Relaxed structures: IrGe2

One point defect at a time was put into IrGe2: Ge vacancy (4-fold site); Ir-on-Ge antisite (5-fold site); Ir vacancy. The perfect cell has 36 atoms. Its lattice was held, and the atoms relaxed.

IrGe2 (C2/m), relaxed in r2SCAN:
{"group": "C2/m", "cell": {"a": 5.841, "b": 11.521, "c": 5.854, "beta": 90.0}, "sites": [["Ge", "4i", 0.1497, 0, 0.6498], ["Ge", "4i", 0.1499, 0.5, 0.8502], ["Ge", "8j", 0.2487, 0.2511, 0.2503], ["Ir", "4g", 0, 0.1196, 0], ["Ir", "4h", 0, 0.3806, 0.5]]}

IrGe2 (C2/m), relaxed in PBEsol:
{"group": "C2/m", "cell": {"a": 5.834, "b": 11.484, "c": 5.837, "beta": 90.0}, "sites": [["Ge", "4i", 0.1503, 0, 0.6504], ["Ge", "4i", 0.1506, 0.5, 0.8496], ["Ge", "8j", 0.2476, 0.251, 0.2502], ["Ir", "4g", 0, 0.1192, 0], ["Ir", "4h", 0, 0.3809, 0.5]]}

A neutral Ge vacancy (4-fold site) in IrGe2 (C2/m), 36-atom cell, relaxed in r2SCAN:
35
Lattice="0 -5.8408 -5.8538 -5.7604 2.9204 -5.8538 5.7604 2.9204 -5.8538" pbc="T T T"
Ge 0.024 -0.872 -15.527
Ge 0 0.901 -13.798
Ge 2.874 -1.477 -13.153
Ge -2.893 -1.432 -13.039
Ge -0.042 -2.03 -12.58
Ge -0.023 3.777 -12.555
Ir -1.306 0.082 -11.808
Ir 1.415 0.005 -11.707
Ge -0.04 2.042 -10.798
Ge 2.885 -1.44 -10.261
Ge 2.869 1.533 -10.302
Ge -2.892 1.296 -10.228
Ge -0.239 -0.935 -9.7
Ir 4.352 0.066 -8.864
Ir 1.429 -2.896 -8.81
Ir 1.361 2.939 -8.794
Ir -1.297 -3.022 -8.668
Ir -1.398 2.905 -8.748
Ir -4.439 0.039 -8.641
Ge 0.003 0.831 -7.94
Ge -2.853 -1.465 -7.427
Ge 2.903 -1.419 -7.36
Ge -2.869 1.477 -7.297
Ge 2.846 1.475 -7.34
Ge 0.025 -2.067 -6.68
Ir -1.38 0.031 -5.868
Ir 1.388 -0.015 -5.865
Ir -4.453 2.863 -5.924
Ir 4.328 2.878 -5.829
Ge -0.01 2.053 -4.962
Ge 0.225 -3.832 -4.917
Ge -2.884 1.63 -4.381
Ge 2.88 1.395 -4.349
Ge 0.044 -0.862 -3.828
Ge 0.049 0.859 -2.059

A neutral Ge vacancy (4-fold site) in IrGe2 (C2/m), 36-atom cell, relaxed in PBEsol:
35
Lattice="0 -5.8336 -5.8373 -5.7418 2.9168 -5.8373 5.7418 2.9168 -5.8373" pbc="T T T"
Ge 0.01 -0.878 -15.483
Ge 0.001 0.902 -13.751
Ge 2.858 -1.459 -13.116
Ge -2.891 -1.428 -13.011
Ge -0.033 -2.027 -12.551
Ge -0.034 3.777 -12.525
Ir -1.321 0.073 -11.773
Ir 1.388 0.009 -11.673
Ge -0.042 2.034 -10.766
Ge 2.861 1.511 -10.268
Ge 2.868 -1.443 -10.228
Ge -2.885 1.301 -10.203
Ge -0.23 -0.935 -9.679
Ir 1.406 -2.892 -8.778
Ir 4.351 0.058 -8.831
Ir 1.356 2.932 -8.769
Ir -1.308 -3.014 -8.661
Ir -1.39 2.906 -8.728
Ir -4.415 0.043 -8.623
Ge -0.003 0.836 -7.912
Ge -2.842 -1.457 -7.403
Ge 2.886 -1.409 -7.336
Ge -2.85 1.475 -7.276
Ge 2.848 1.487 -7.314
Ge 0.037 -2.064 -6.668
Ir -4.421 2.845 -5.898
Ir -1.368 0.015 -5.85
Ir 1.384 0 -5.846
Ir 4.337 2.904 -5.816
Ge 0.227 -3.837 -4.901
Ge -0.002 2.044 -4.949
Ge -2.87 1.59 -4.37
Ge 2.875 1.405 -4.341
Ge 0.042 -0.864 -3.819
Ge 0.041 0.863 -2.043

A neutral Ir-on-Ge antisite (5-fold site) in IrGe2 (C2/m), 36-atom cell, relaxed in r2SCAN:
36
Lattice="0 -5.8408 -5.8538 -5.7604 2.9204 -5.8538 5.7604 2.9204 -5.8538" pbc="T T T"
Ge 0 -0.882 -15.48
Ge 0 0.891 -13.776
Ge -3.012 -1.521 -13.233
Ge 3.012 -1.521 -13.233
Ge 0 -2.071 -12.552
Ge 0 3.888 -12.648
Ir -1.39 0 -11.746
Ir 1.39 0 -11.746
Ge 0 2.057 -10.882
Ge -2.877 -1.448 -10.263
Ge 2.877 -1.448 -10.263
Ge -2.873 1.447 -10.254
Ge 2.873 1.447 -10.254
Ge 0 -0.844 -9.667
Ir -1.392 -2.844 -8.812
Ir 1.392 -2.844 -8.812
Ir -4.391 0.029 -8.806
Ir 4.391 0.029 -8.806
Ir -1.375 2.903 -8.762
Ir 1.375 2.903 -8.762
Ge 0 0.863 -7.88
Ge -2.905 -1.443 -7.355
Ge 2.905 -1.443 -7.355
Ge -2.864 1.435 -7.301
Ge 2.864 1.435 -7.301
Ge 0 -2.072 -6.752
Ir -1.377 -0.029 -5.841
Ir 1.377 -0.029 -5.841
Ir -4.357 2.871 -5.773
Ir 4.357 2.871 -5.773
Ge 0 -3.829 -5
Ge 0 1.989 -4.895
Ge -2.873 1.438 -4.368
Ge 2.873 1.438 -4.368
Ge 0 -0.749 -3.699
Ir 0 0.925 -1.99

A neutral Ir-on-Ge antisite (5-fold site) in IrGe2 (C2/m), 36-atom cell, relaxed in PBEsol:
36
Lattice="0 -5.8336 -5.8373 -5.7418 2.9168 -5.8373 5.7418 2.9168 -5.8373" pbc="T T T"
Ge 0 -0.885 -15.437
Ge 0 0.896 -13.735
Ge -3 -1.508 -13.189
Ge 3 -1.508 -13.189
Ge 0 3.876 -12.615
Ge 0 -2.067 -12.522
Ir -1.383 -0.005 -11.717
Ir 1.383 -0.005 -11.717
Ge 0 2.05 -10.844
Ge -2.869 -1.455 -10.233
Ge 2.869 -1.455 -10.233
Ge -2.86 1.439 -10.226
Ge 2.86 1.439 -10.226
Ge 0 -0.844 -9.647
Ir -1.381 -2.842 -8.786
Ir 1.381 -2.842 -8.786
Ir -4.38 0.03 -8.784
Ir 4.38 0.03 -8.784
Ir -1.367 2.901 -8.737
Ir 1.367 2.901 -8.737
Ge 0 0.865 -7.855
Ge -2.893 -1.434 -7.335
Ge 2.893 -1.434 -7.335
Ge -2.858 1.442 -7.282
Ge 2.858 1.442 -7.282
Ge 0 -2.066 -6.735
Ir -1.369 -0.03 -5.826
Ir 1.369 -0.03 -5.826
Ir -4.351 2.866 -5.757
Ir 4.351 2.866 -5.757
Ge 0 -3.827 -4.983
Ge 0 1.982 -4.883
Ge -2.86 1.429 -4.356
Ge 2.86 1.429 -4.356
Ge 0 -0.749 -3.689
Ir 0 0.934 -1.975

A neutral Ir vacancy in IrGe2 (C2/m), 36-atom cell, relaxed in r2SCAN:
{"group": "C2", "cell": {"a": 13.084, "b": 11.521, "c": 8.269, "beta": 108.55}, "sites": [["Ge", "4c", 0.001, 0.4979, 0.6501], ["Ge", "4c", 0.0023, 0.25, 0.7545], ["Ge", "4c", 0.0042, 0.7543, 0.2502], ["Ge", "4c", 0.0635, 0.0059, 0.2848], ["Ge", "4c", 0.1, 0.4966, 0.0497], ["Ge", "4c", 0.1654, 0.751, 0.5848], ["Ge", "4c", 0.1663, 0.7489, 0.0833], ["Ge", "4c", 0.1665, 0.0015, 0.6858], ["Ge", "4c", 0.1668, 0.2497, 0.5791], ["Ge", "4c", 0.1676, 0.2449, 0.0842], ["Ge", "4c", 0.1681, 0.0058, 0.9878], ["Ge", "4c", 0.2349, 0.4988, 0.6158], ["Ir", "2a", 0, 0.1055, 0], ["Ir", "2b", 0, 0.1239, 0.5], ["Ir", "2b", 0, 0.8845, 0.5], ["Ir", "4c", 0.1617, 0.6196, 0.832], ["Ir", "4c", 0.1659, 0.3799, 0.3291], ["Ir", "4c", 0.1677, 0.6189, 0.3368], ["Ir", "4c", 0.1723, 0.3794, 0.8345]]}

A neutral Ir vacancy in IrGe2 (C2/m), 36-atom cell, relaxed in PBEsol:
{"group": "C2", "cell": {"a": 13.051, "b": 11.484, "c": 8.253, "beta": 108.47}, "sites": [["Ge", "4c", 0.0007, 0.4979, 0.6506], ["Ge", "4c", 0.0021, 0.7551, 0.2474], ["Ge", "4c", 0.0024, 0.2498, 0.755], ["Ge", "4c", 0.0632, 0.0047, 0.2836], ["Ge", "4c", 0.1004, 0.4966, 0.0495], ["Ge", "4c", 0.1647, 0.751, 0.5825], ["Ge", "4c", 0.1664, 0.2498, 0.5793], ["Ge", "4c", 0.1667, 0.0018, 0.6853], ["Ge", "4c", 0.1667, 0.7493, 0.0823], ["Ge", "4c", 0.1673, 0.0036, 0.9884], ["Ge", "4c", 0.1676, 0.2449, 0.0861], ["Ge", "4c", 0.2342, 0.4994, 0.6153], ["Ir", "2a", 0, 0.1062, 0], ["Ir", "2b", 0, 0.123, 0.5], ["Ir", "2b", 0, 0.8846, 0.5], ["Ir", "4c", 0.1625, 0.6188, 0.8304], ["Ir", "4c", 0.1663, 0.3809, 0.3307], ["Ir", "4c", 0.1666, 0.6197, 0.3338], ["Ir", "4c", 0.1713, 0.3795, 0.8352]]}
